Tetragonal Sr6CN2S from first principles

This crystal was built from Sr6CN2Se (P4/mmm; itself made from Sr3NSb by substitution) by replacing Se by S.

VASP relaxed the cell in PBEsol, with PBE PAW potentials (C, N, S, Sr_sv), a 520 eV cutoff, Gaussian smearing of 0.02 eV. That geometry also served for LAK (VASP). A copy was also relaxed with the machine-learned potential SevenNet-0.

Computing times, on virtual CPUs of a shared server
Method | k-points | One run
PBEsol (VASP) | 5×5×3 | 6.2 min on 1 CPU
LAK (VASP) | 5×5×3 | 15 min on 1 CPU
SevenNet-0 | n/a | under 1 s on 1 CPU
One run is the wall time to compute the 10-atom cell from scratch, at fixed geometry with those k-points, plus any analysis of its bands, orbitals and charges, which differs between methods.

A machine-learned potential finds that this structure, once disturbed, distorts and gains at least 173 meV per atom. The formation energy's elemental references include diamond-cubic C and the S8 molecule.

The crystal is tetragonal (P4/mmm). Its primitive cell in extended XYZ format, in Å:
10
Lattice="4.9497 0 0 0 4.9497 0 0 0 10.0199" pbc="T T T"
C 0 0 0
N 2.475 2.475 2.541
N 2.475 2.475 7.479
S 0 0 5.01
Sr 2.475 2.475 0
Sr 2.475 0 2.236
Sr 0 2.475 2.236
Sr 2.475 2.475 5.01
Sr 2.475 0 7.783
Sr 0 2.475 7.783

Band gap (eV): PBEsol gives 0.00, LAK gives 0.52
Formation energy (eV/atom): PBEsol gives −0.371, SevenNet-0 gives −0.321
Volume per atom (Å³): PBEsol gives 24.55, SevenNet-0 gives 25.70

It has no band gap in PBEsol.

At 0 K, SevenNet-0 finds it unstable, with imaginary vibration at the zone centre (down to 146i cm⁻¹).